Relaxed structures: Pt2Co2GeSi3

Biaxial strain was applied to Pt2Co2GeSi3 in the (001) plane. Positive strain is tensile. Indices refer to the conventional cell of the ordered crystal (Pm). The atoms and the rest of the lattice relaxed, so that the only stress is the imposed one.

Pt2Co2GeSi3 (Pm), -2.4% biaxial strain in the (001) plane, relaxed in PBEsol (VASP):
{"group": "Pm", "cell": {"a": 5.163, "b": 3.364, "c": 6.066, "beta": 90.12}, "sites": [["Co", "1a", 0.0063, 0, 0.1989], ["Co", "1b", 0.4958, 0.5, 0.7054], ["Ge", "1a", 0.1917, 0, 0.5751], ["Pt", "1a", 0.5154, 0, 0.2962], ["Pt", "1b", 0.9833, 0.5, 0.8123], ["Si", "1a", 0.6681, 0, 0.9186], ["Si", "1b", 0.3096, 0.5, 0.0739], ["Si", "1b", 0.8299, 0.5, 0.4195]]}

Pt2Co2GeSi3 (Pm), -1.2% biaxial strain in the (001) plane, relaxed in PBEsol (VASP):
{"group": "Pm", "cell": {"a": 5.226, "b": 3.406, "c": 5.993, "beta": 90.2}, "sites": [["Co", "1a", 0.0054, 0, 0.199], ["Co", "1b", 0.4963, 0.5, 0.7042], ["Ge", "1a", 0.19, 0, 0.5769], ["Pt", "1a", 0.5151, 0, 0.2977], ["Pt", "1b", 0.983, 0.5, 0.8137], ["Si", "1a", 0.6692, 0, 0.9164], ["Si", "1b", 0.3119, 0.5, 0.0748], ["Si", "1b", 0.8291, 0.5, 0.4173]]}

Pt2Co2GeSi3 (Pm), +1.2% biaxial strain in the (001) plane, relaxed in PBEsol (VASP):
{"group": "Pm", "cell": {"a": 5.353, "b": 3.488, "c": 5.856, "beta": 90.37}, "sites": [["Co", "1a", 0.0024, 0, 0.1994], ["Co", "1b", 0.4984, 0.5, 0.7016], ["Ge", "1a", 0.1872, 0, 0.5807], ["Pt", "1a", 0.5136, 0, 0.3], ["Pt", "1b", 0.983, 0.5, 0.8169], ["Si", "1a", 0.6716, 0, 0.912], ["Si", "1b", 0.3167, 0.5, 0.0761], ["Si", "1b", 0.8272, 0.5, 0.4132]]}

Pt2Co2GeSi3 (Pm), +2.4% biaxial strain in the (001) plane, relaxed in PBEsol (VASP):
{"group": "Pm", "cell": {"a": 5.417, "b": 3.53, "c": 5.79, "beta": 90.47}, "sites": [["Co", "1a", 0.0002, 0, 0.1999], ["Co", "1b", 0.4999, 0.5, 0.7003], ["Ge", "1a", 0.1859, 0, 0.5826], ["Pt", "1a", 0.5125, 0, 0.301], ["Pt", "1b", 0.9832, 0.5, 0.8187], ["Si", "1a", 0.6729, 0, 0.9098], ["Si", "1b", 0.3194, 0.5, 0.0764], ["Si", "1b", 0.826, 0.5, 0.4113]]}

Pt2Co2GeSi3 (Pm), +2.4% biaxial strain in the (001) plane, other dimensions held, relaxed in PBEsol (VASP):
{"group": "Pm", "cell": {"a": 5.417, "b": 3.53, "c": 5.923, "beta": 90.29}, "sites": [["Co", "1a", 0.9997, 0, 0.2011], ["Co", "1b", 0.5008, 0.5, 0.7033], ["Ge", "1a", 0.188, 0, 0.5803], ["Pt", "1a", 0.5113, 0, 0.2976], ["Pt", "1b", 0.985, 0.5, 0.8159], ["Si", "1a", 0.6748, 0, 0.9125], ["Si", "1b", 0.3162, 0.5, 0.0755], ["Si", "1b", 0.8243, 0.5, 0.4139]]}
